Relaxed structures: Cr23C6

In Cr23C6, one Cr atom in 23 (12-fold site) was replaced by Sc or Re. All runs used one cell of 29 atoms, in which the atoms and the lattice relaxed.

Sc substituting for Cr (12-fold site) in Cr23C6 (Fm-3m), 1 in 23, relaxed in r2SCAN (our DFT code):
{"group": "Fm-3m", "cell": {"a": 10.553}, "sites": [["C", "24e", 0, 0, 0.2725], ["Cr", "8c", 0.25, 0.25, 0.25], ["Cr", "32f", 0.1184, 0.1184, 0.3816], ["Cr", "48h", 0, 0.1767, 0.1767], ["Sc", "4a", 0, 0, 0]]}

Sc substituting for Cr (12-fold site) in Cr23C6 (Fm-3m), 1 in 23, relaxed in PBEsol (our DFT code):
{"group": "Fm-3m", "cell": {"a": 10.499}, "sites": [["C", "24e", 0, 0, 0.2715], ["Cr", "8c", 0.25, 0.25, 0.25], ["Cr", "32f", 0.1176, 0.1176, 0.3824], ["Cr", "48h", 0, 0.1761, 0.1761], ["Sc", "4a", 0, 0, 0]]}

Sc substituting for Cr (12-fold site) in Cr23C6 (Fm-3m), 1 in 23, relaxed in LDA (VASP):
{"group": "Fm-3m", "cell": {"a": 10.423}, "sites": [["C", "24e", 0, 0, 0.2715], ["Cr", "8c", 0.25, 0.25, 0.25], ["Cr", "32f", 0.1182, 0.1182, 0.3818], ["Cr", "48h", 0, 0.1768, 0.1768], ["Sc", "4a", 0, 0, 0]]}

Sc substituting for Cr (12-fold site) in Cr23C6 (Fm-3m), 1 in 23, relaxed in MS-B86bl (VASP):
{"group": "Fm-3m", "cell": {"a": 10.544}, "sites": [["C", "24e", 0, 0, 0.2716], ["Cr", "8c", 0.25, 0.25, 0.25], ["Cr", "32f", 0.1187, 0.1187, 0.3813], ["Cr", "48h", 0, 0.1778, 0.1778], ["Sc", "4a", 0, 0, 0]]}

Sc substituting for Cr (12-fold site) in Cr23C6 (Fm-3m), 1 in 23, relaxed in r2SCAN+rVV10 (our DFT code):
{"group": "Fm-3m", "cell": {"a": 10.532}, "sites": [["C", "24e", 0, 0, 0.2724], ["Cr", "8c", 0.25, 0.25, 0.25], ["Cr", "32f", 0.1183, 0.1183, 0.3817], ["Cr", "48h", 0, 0.1766, 0.1766], ["Sc", "4a", 0, 0, 0]]}

Sc substituting for Cr (12-fold site) in Cr23C6 (Fm-3m), 1 in 23, relaxed in HSE06 (our DFT code):
{"group": "Fm-3m", "cell": {"a": 10.477}, "sites": [["C", "24e", 0, 0, 0.2725], ["Cr", "8c", 0.25, 0.25, 0.25], ["Cr", "32f", 0.1192, 0.1192, 0.3808], ["Cr", "48h", 0, 0.1783, 0.1783], ["Sc", "4a", 0, 0, 0]]}

Re substituting for Cr (12-fold site) in Cr23C6 (Fm-3m), 1 in 23, relaxed in r2SCAN (our DFT code):
{"group": "Fm-3m", "cell": {"a": 10.525}, "sites": [["C", "24e", 0, 0, 0.2796], ["Cr", "8c", 0.25, 0.25, 0.25], ["Cr", "32f", 0.1193, 0.1193, 0.3807], ["Cr", "48h", 0, 0.1714, 0.1714], ["Re", "4a", 0, 0, 0]]}

Re substituting for Cr (12-fold site) in Cr23C6 (Fm-3m), 1 in 23, relaxed in PBEsol (our DFT code):
{"group": "Fm-3m", "cell": {"a": 10.477}, "sites": [["C", "24e", 0, 0, 0.2777], ["Cr", "8c", 0.25, 0.25, 0.25], ["Cr", "32f", 0.1188, 0.1188, 0.3812], ["Cr", "48h", 0, 0.1713, 0.1713], ["Re", "4a", 0, 0, 0]]}

Re substituting for Cr (12-fold site) in Cr23C6 (Fm-3m), 1 in 23, relaxed in LDA (VASP):
{"group": "Fm-3m", "cell": {"a": 10.403}, "sites": [["C", "24e", 0, 0, 0.2778], ["Cr", "8c", 0.25, 0.25, 0.25], ["Cr", "32f", 0.1194, 0.1194, 0.3806], ["Cr", "48h", 0, 0.1718, 0.1718], ["Re", "4a", 0, 0, 0]]}

Re substituting for Cr (12-fold site) in Cr23C6 (Fm-3m), 1 in 23, relaxed in MS-B86bl (VASP):
{"group": "Fm-3m", "cell": {"a": 10.507}, "sites": [["C", "24e", 0, 0, 0.2791], ["Cr", "8c", 0.25, 0.25, 0.25], ["Cr", "32f", 0.1196, 0.1196, 0.3804], ["Cr", "48h", 0, 0.1717, 0.1717], ["Re", "4a", 0, 0, 0]]}

Re substituting for Cr (12-fold site) in Cr23C6 (Fm-3m), 1 in 23, relaxed in r2SCAN+rVV10 (our DFT code):
{"group": "Fm-3m", "cell": {"a": 10.504}, "sites": [["C", "24e", 0, 0, 0.2794], ["Cr", "8c", 0.25, 0.25, 0.25], ["Cr", "32f", 0.1193, 0.1193, 0.3807], ["Cr", "48h", 0, 0.1715, 0.1715], ["Re", "4a", 0, 0, 0]]}

Re substituting for Cr (12-fold site) in Cr23C6 (Fm-3m), 1 in 23, relaxed in HSE06 (our DFT code):
{"group": "Fm-3m", "cell": {"a": 10.439}, "sites": [["C", "24e", 0, 0, 0.2797], ["Cr", "8c", 0.25, 0.25, 0.25], ["Cr", "32f", 0.119, 0.119, 0.381], ["Cr", "48h", 0, 0.1722, 0.1722], ["Re", "4a", 0, 0, 0]]}
